Relaxed structures: Ti3NbAl4

In Ti3NbAl4, every Ti atom was replaced by Ni, Mo, Ta or W. Each began in the structure of Ti3NbAl4, and the atoms and the lattice relaxed within its symmetry.

Ti3NbAl4 (Pm), relaxed in LDA (GPAW):
{"group": "Pm", "cell": {"a": 5.145, "b": 4.486, "c": 5.389, "beta": 90.32}, "sites": [["Al", "1a", 0.4095, 0, 0.1212], ["Al", "1a", 0.9126, 0, 0.3717], ["Al", "1b", 0.0928, 0.5, 0.6313], ["Al", "1b", 0.5861, 0.5, 0.8769], ["Nb", "1b", 0.6149, 0.5, 0.381], ["Ti", "1a", 0.3873, 0, 0.618], ["Ti", "1a", 0.8824, 0, 0.8697], ["Ti", "1b", 0.1144, 0.5, 0.1303]]}

Ti3NbAl4 (Pm), relaxed in r2SCAN+rVV10 (our DFT code):
{"group": "Pm", "cell": {"a": 5.201, "b": 4.552, "c": 5.451, "beta": 90.17}, "sites": [["Al", "1a", 0.4118, 0, 0.1222], ["Al", "1a", 0.9142, 0, 0.3715], ["Al", "1b", 0.0912, 0.5, 0.6315], ["Al", "1b", 0.5839, 0.5, 0.8757], ["Nb", "1b", 0.6171, 0.5, 0.3792], ["Ti", "1a", 0.3854, 0, 0.6198], ["Ti", "1a", 0.8806, 0, 0.8685], ["Ti", "1b", 0.1158, 0.5, 0.1315]]}

Ti3NbAl4 (Pm), relaxed in OFR2 (VASP):
{"group": "Pm", "cell": {"a": 5.181, "b": 4.543, "c": 5.439, "beta": 90.22}, "sites": [["Al", "1a", 0.411, 0, 0.1218], ["Al", "1a", 0.913, 0, 0.3715], ["Al", "1b", 0.0921, 0.5, 0.6317], ["Al", "1b", 0.5849, 0.5, 0.8761], ["Nb", "1b", 0.6162, 0.5, 0.3798], ["Ti", "1a", 0.3863, 0, 0.619], ["Ti", "1a", 0.8815, 0, 0.8685], ["Ti", "1b", 0.115, 0.5, 0.1317]]}

Ti3NbAl4 (Pm), relaxed in HSE12+SOC (our DFT code):
{"group": "Pm", "cell": {"a": 5.186, "b": 4.55, "c": 5.428, "beta": 90.04}, "sites": [["Al", "1a", 0.4117, 0, 0.1237], ["Al", "1a", 0.9141, 0, 0.3715], ["Al", "1b", 0.0911, 0.5, 0.6319], ["Al", "1b", 0.5851, 0.5, 0.8747], ["Nb", "1b", 0.6179, 0.5, 0.3771], ["Ti", "1a", 0.3847, 0, 0.6216], ["Ti", "1a", 0.8794, 0, 0.8675], ["Ti", "1b", 0.1161, 0.5, 0.1319]]}

NbNi3Al4 (Pm), relaxed in PBEsol (our DFT code):
{"group": "Pm", "cell": {"a": 5.247, "b": 3.921, "c": 5.335, "beta": 104.5}, "sites": [["Al", "1a", 0.6628, 0, 0.1342], ["Al", "1a", 0.9395, 0, 0.6382], ["Al", "1b", 0.0922, 0.5, 0.3356], ["Al", "1b", 0.3003, 0.5, 0.9068], ["Nb", "1a", 0.4386, 0, 0.6037], ["Ni", "1a", 0.1518, 0, 0.0813], ["Ni", "1b", 0.6358, 0.5, 0.4017], ["Ni", "1b", 0.779, 0.5, 0.8985]]}

NbNi3Al4 (Pm), relaxed in r2SCAN+rVV10 (our DFT code):
{"group": "Pm", "cell": {"a": 5.231, "b": 3.922, "c": 5.368, "beta": 106.03}, "sites": [["Al", "1a", 0.6751, 0, 0.1354], ["Al", "1a", 0.9384, 0, 0.643], ["Al", "1b", 0.0838, 0.5, 0.3355], ["Al", "1b", 0.2993, 0.5, 0.9067], ["Nb", "1a", 0.4348, 0, 0.6064], ["Ni", "1a", 0.1683, 0, 0.09], ["Ni", "1b", 0.6211, 0.5, 0.3907], ["Ni", "1b", 0.779, 0.5, 0.8924]]}

NbNi3Al4 (Pm), relaxed in HSE06 (our DFT code):
{"group": "Pm", "cell": {"a": 5.233, "b": 3.939, "c": 5.359, "beta": 104.78}, "sites": [["Al", "1a", 0.6586, 0, 0.1384], ["Al", "1a", 0.9444, 0, 0.635], ["Al", "1b", 0.0955, 0.5, 0.3342], ["Al", "1b", 0.2963, 0.5, 0.9061], ["Nb", "1a", 0.4451, 0, 0.6112], ["Ni", "1a", 0.1458, 0, 0.0778], ["Ni", "1b", 0.6395, 0.5, 0.3991], ["Ni", "1b", 0.7748, 0.5, 0.8981]]}

NbNi3Al4 (Pm), relaxed in HSE12+SOC (our DFT code):
{"group": "Pm", "cell": {"a": 5.222, "b": 3.957, "c": 5.341, "beta": 106.39}, "sites": [["Al", "1a", 0.6694, 0, 0.1391], ["Al", "1a", 0.9437, 0, 0.6412], ["Al", "1b", 0.0886, 0.5, 0.337], ["Al", "1b", 0.2944, 0.5, 0.9032], ["Nb", "1a", 0.4412, 0, 0.6115], ["Ni", "1a", 0.1652, 0, 0.0907], ["Ni", "1b", 0.6249, 0.5, 0.3861], ["Ni", "1b", 0.7725, 0.5, 0.8912]]}

NbMo3Al4 (Pm), relaxed in PBEsol (our DFT code):
{"group": "Pm", "cell": {"a": 5.013, "b": 4.488, "c": 5.489, "beta": 96.37}, "sites": [["Al", "1a", 0.3927, 0, 0.0978], ["Al", "1a", 0.9086, 0, 0.3584], ["Al", "1b", 0.106, 0.5, 0.6434], ["Al", "1b", 0.5948, 0.5, 0.9027], ["Mo", "1a", 0.4171, 0, 0.5949], ["Mo", "1a", 0.8981, 0, 0.853], ["Mo", "1b", 0.0898, 0.5, 0.1418], ["Nb", "1b", 0.593, 0.5, 0.408]]}

NbMo3Al4 (Pm), relaxed in r2SCAN+rVV10 (our DFT code):
{"group": "Pm", "cell": {"a": 5.035, "b": 4.491, "c": 5.502, "beta": 96.57}, "sites": [["Al", "1a", 0.3937, 0, 0.0963], ["Al", "1a", 0.9095, 0, 0.3586], ["Al", "1b", 0.1063, 0.5, 0.6439], ["Al", "1b", 0.5931, 0.5, 0.9035], ["Mo", "1a", 0.4162, 0, 0.5934], ["Mo", "1a", 0.8964, 0, 0.853], ["Mo", "1b", 0.0904, 0.5, 0.1421], ["Nb", "1b", 0.5944, 0.5, 0.4091]]}

NbMo3Al4 (Pm), relaxed in HSE06 (our DFT code):
{"group": "Pm", "cell": {"a": 5.055, "b": 4.471, "c": 5.501, "beta": 97.25}, "sites": [["Al", "1a", 0.3897, 0, 0.0943], ["Al", "1a", 0.9083, 0, 0.359], ["Al", "1b", 0.1079, 0.5, 0.6447], ["Al", "1b", 0.5964, 0.5, 0.9048], ["Mo", "1a", 0.4203, 0, 0.592], ["Mo", "1a", 0.8959, 0, 0.8521], ["Mo", "1b", 0.0891, 0.5, 0.1425], ["Nb", "1b", 0.5925, 0.5, 0.4106]]}

NbMo3Al4 (Pm), relaxed in HSE12+SOC (our DFT code):
{"group": "Pm", "cell": {"a": 5.054, "b": 4.463, "c": 5.494, "beta": 97.37}, "sites": [["Al", "1a", 0.3893, 0, 0.0934], ["Al", "1a", 0.908, 0, 0.3588], ["Al", "1b", 0.1083, 0.5, 0.6452], ["Al", "1b", 0.5968, 0.5, 0.9053], ["Mo", "1a", 0.4202, 0, 0.5913], ["Mo", "1a", 0.8956, 0, 0.8519], ["Mo", "1b", 0.0891, 0.5, 0.1429], ["Nb", "1b", 0.5927, 0.5, 0.4113]]}

Ta3NbAl4 (Pm), relaxed in PBEsol (our DFT code):
{"group": "Pm", "cell": {"a": 5.182, "b": 4.608, "c": 5.507, "beta": 91.71}, "sites": [["Al", "1a", 0.0902, 0, 0.3895], ["Al", "1a", 0.5963, 0, 0.1259], ["Al", "1b", 0.4023, 0.5, 0.8722], ["Al", "1b", 0.9118, 0.5, 0.6123], ["Nb", "1a", 0.5997, 0, 0.6263], ["Ta", "1a", 0.1033, 0, 0.896], ["Ta", "1b", 0.4012, 0.5, 0.3706], ["Ta", "1b", 0.8952, 0.5, 0.1071]]}

Ta3NbAl4 (Pm), relaxed in r2SCAN+rVV10 (our DFT code):
{"group": "Pm", "cell": {"a": 5.198, "b": 4.617, "c": 5.508, "beta": 91.42}, "sites": [["Al", "1a", 0.0891, 0, 0.3884], ["Al", "1a", 0.5955, 0, 0.1248], ["Al", "1b", 0.4028, 0.5, 0.8733], ["Al", "1b", 0.9132, 0.5, 0.6135], ["Nb", "1a", 0.6013, 0, 0.6248], ["Ta", "1a", 0.1051, 0, 0.8949], ["Ta", "1b", 0.3994, 0.5, 0.3717], ["Ta", "1b", 0.8935, 0.5, 0.1087]]}

Ta3NbAl4 (Pm), relaxed in HSE06 (our DFT code):
{"group": "Pm", "cell": {"a": 5.218, "b": 4.631, "c": 5.503, "beta": 91.38}, "sites": [["Al", "1a", 0.0916, 0, 0.3896], ["Al", "1a", 0.5972, 0, 0.1233], ["Al", "1b", 0.4011, 0.5, 0.8737], ["Al", "1b", 0.9104, 0.5, 0.6134], ["Nb", "1a", 0.5998, 0, 0.6232], ["Ta", "1a", 0.1041, 0, 0.8955], ["Ta", "1b", 0.4012, 0.5, 0.3718], ["Ta", "1b", 0.8947, 0.5, 0.1095]]}

Ta3NbAl4 (Pm), relaxed in HSE12+SOC (our DFT code):
{"group": "Pm", "cell": {"a": 5.213, "b": 4.631, "c": 5.493, "beta": 91.63}, "sites": [["Al", "1a", 0.0914, 0, 0.3904], ["Al", "1a", 0.5986, 0, 0.1242], ["Al", "1b", 0.3998, 0.5, 0.8728], ["Al", "1b", 0.9105, 0.5, 0.6126], ["Nb", "1a", 0.5994, 0, 0.6247], ["Ta", "1a", 0.1047, 0, 0.8965], ["Ta", "1b", 0.4012, 0.5, 0.3705], ["Ta", "1b", 0.8942, 0.5, 0.1083]]}

NbW3Al4 (Pm), relaxed in PBEsol (our DFT code):
{"group": "Pm", "cell": {"a": 4.9, "b": 4.532, "c": 5.58, "beta": 92.21}, "sites": [["Al", "1a", 0.0897, 0, 0.3842], ["Al", "1a", 0.5839, 0, 0.127], ["Al", "1b", 0.4068, 0.5, 0.8734], ["Al", "1b", 0.921, 0.5, 0.6144], ["Nb", "1a", 0.5773, 0, 0.6285], ["W", "1a", 0.0713, 0, 0.8926], ["W", "1b", 0.427, 0.5, 0.3686], ["W", "1b", 0.923, 0.5, 0.1111]]}

NbW3Al4 (Pm), relaxed in LDA (GPAW):
{"group": "Pm", "cell": {"a": 4.929, "b": 4.479, "c": 5.502, "beta": 94.99}, "sites": [["Al", "1a", 0.0931, 0, 0.3949], ["Al", "1a", 0.5916, 0, 0.1337], ["Al", "1b", 0.4025, 0.5, 0.867], ["Al", "1b", 0.9142, 0.5, 0.6047], ["Nb", "1a", 0.5843, 0, 0.6376], ["W", "1a", 0.0789, 0, 0.903], ["W", "1b", 0.4155, 0.5, 0.3594], ["W", "1b", 0.9198, 0.5, 0.0998]]}

NbW3Al4 (Pm), relaxed in r2SCAN+rVV10 (our DFT code):
{"group": "Pm", "cell": {"a": 4.99, "b": 4.506, "c": 5.553, "beta": 95.74}, "sites": [["Al", "1a", 0.092, 0, 0.3978], ["Al", "1a", 0.5927, 0, 0.1351], ["Al", "1b", 0.4019, 0.5, 0.8659], ["Al", "1b", 0.9152, 0.5, 0.602], ["Nb", "1a", 0.585, 0, 0.6396], ["W", "1a", 0.0814, 0, 0.9064], ["W", "1b", 0.4132, 0.5, 0.3566], ["W", "1b", 0.9185, 0.5, 0.0965]]}

NbW3Al4 (Pm), relaxed in OFR2 (VASP):
{"group": "Pm", "cell": {"a": 4.962, "b": 4.509, "c": 5.548, "beta": 95.09}, "sites": [["Al", "1a", 0.0916, 0, 0.3951], ["Al", "1a", 0.5909, 0, 0.1334], ["Al", "1b", 0.4029, 0.5, 0.8673], ["Al", "1b", 0.9162, 0.5, 0.6046], ["Nb", "1a", 0.5835, 0, 0.6378], ["W", "1a", 0.0795, 0, 0.9035], ["W", "1b", 0.4161, 0.5, 0.3589], ["W", "1b", 0.9193, 0.5, 0.0993]]}

NbW3Al4 (Pm), relaxed in HSE06 (our DFT code):
{"group": "Pm", "cell": {"a": 5.017, "b": 4.5, "c": 5.557, "beta": 96.33}, "sites": [["Al", "1a", 0.0963, 0, 0.4006], ["Al", "1a", 0.5948, 0, 0.1354], ["Al", "1b", 0.4004, 0.5, 0.865], ["Al", "1b", 0.9094, 0.5, 0.5997], ["Nb", "1a", 0.5848, 0, 0.6408], ["W", "1a", 0.0795, 0, 0.908], ["W", "1b", 0.4128, 0.5, 0.3557], ["W", "1b", 0.9221, 0.5, 0.0947]]}

NbW3Al4 (Pm), relaxed in HSE12+SOC (our DFT code):
{"group": "Pm", "cell": {"a": 5.012, "b": 4.499, "c": 5.55, "beta": 96.34}, "sites": [["Al", "1a", 0.0968, 0, 0.4012], ["Al", "1a", 0.5949, 0, 0.1358], ["Al", "1b", 0.4, 0.5, 0.8645], ["Al", "1b", 0.9091, 0.5, 0.5996], ["Nb", "1a", 0.5849, 0, 0.641], ["W", "1a", 0.0799, 0, 0.9084], ["W", "1b", 0.413, 0.5, 0.3551], ["W", "1b", 0.9214, 0.5, 0.0945]]}

NbW3Al4 (Pm), held on the lattice of Ti3NbAl4, relaxed in r2SCAN (our DFT code):
{"group": "Pm", "cell": {"a": 5.211, "b": 4.559, "c": 5.46, "beta": 90.17}, "sites": [["Al", "1a", 0.3914, 0, 0.1204], ["Al", "1a", 0.9254, 0, 0.3828], ["Al", "1b", 0.1071, 0.5, 0.6159], ["Al", "1b", 0.5764, 0.5, 0.8849], ["Nb", "1b", 0.5988, 0.5, 0.3859], ["W", "1a", 0.4358, 0, 0.6199], ["W", "1a", 0.8982, 0, 0.883], ["W", "1b", 0.0669, 0.5, 0.1072]]}

NbW3Al4 (Pm), held on the lattice of Ti3NbAl4, relaxed in PBEsol (our DFT code):
{"group": "Pm", "cell": {"a": 5.185, "b": 4.534, "c": 5.436, "beta": 90.27}, "sites": [["Al", "1a", 0.3919, 0, 0.12], ["Al", "1a", 0.9205, 0, 0.382], ["Al", "1b", 0.1063, 0.5, 0.6169], ["Al", "1b", 0.581, 0.5, 0.8846], ["Nb", "1b", 0.5954, 0.5, 0.3858], ["W", "1a", 0.4328, 0, 0.6191], ["W", "1a", 0.9033, 0, 0.8822], ["W", "1b", 0.0688, 0.5, 0.1094]]}

NbW3Al4 (Pm), held on the lattice of Ti3NbAl4, relaxed in r2SCAN+rVV10 (our DFT code):
{"group": "Pm", "cell": {"a": 5.2, "b": 4.552, "c": 5.451, "beta": 90.17}, "sites": [["Al", "1a", 0.3919, 0, 0.1202], ["Al", "1a", 0.9253, 0, 0.3828], ["Al", "1b", 0.1065, 0.5, 0.6161], ["Al", "1b", 0.5767, 0.5, 0.8848], ["Nb", "1b", 0.5987, 0.5, 0.3858], ["W", "1a", 0.4346, 0, 0.6196], ["W", "1a", 0.8983, 0, 0.8831], ["W", "1b", 0.068, 0.5, 0.1075]]}

NbW3Al4 (Pm), held on the lattice of Ti3NbAl4, relaxed in HSE06 (our DFT code):
{"group": "Pm", "cell": {"a": 5.196, "b": 4.553, "c": 5.438, "beta": 90.09}, "sites": [["Al", "1a", 0.3881, 0, 0.1221], ["Al", "1a", 0.9237, 0, 0.3831], ["Al", "1b", 0.1109, 0.5, 0.6144], ["Al", "1b", 0.5763, 0.5, 0.8845], ["Nb", "1b", 0.5991, 0.5, 0.3845], ["W", "1a", 0.4448, 0, 0.6224], ["W", "1a", 0.8962, 0, 0.8827], ["W", "1b", 0.0609, 0.5, 0.1064]]}

NbW3Al4 (Pm), held on the lattice of Ti3NbAl4, relaxed in HSE12+SOC (our DFT code):
{"group": "Pm", "cell": {"a": 5.185, "b": 4.552, "c": 5.429, "beta": 90.0}, "sites": [["Al", "1a", 0.389, 0, 0.1227], ["Al", "1a", 0.9228, 0, 0.3824], ["Al", "1b", 0.1098, 0.5, 0.6137], ["Al", "1b", 0.5772, 0.5, 0.8844], ["Nb", "1b", 0.5976, 0.5, 0.3846], ["W", "1a", 0.4433, 0, 0.6236], ["W", "1a", 0.8977, 0, 0.8824], ["W", "1b", 0.0626, 0.5, 0.1061]]}
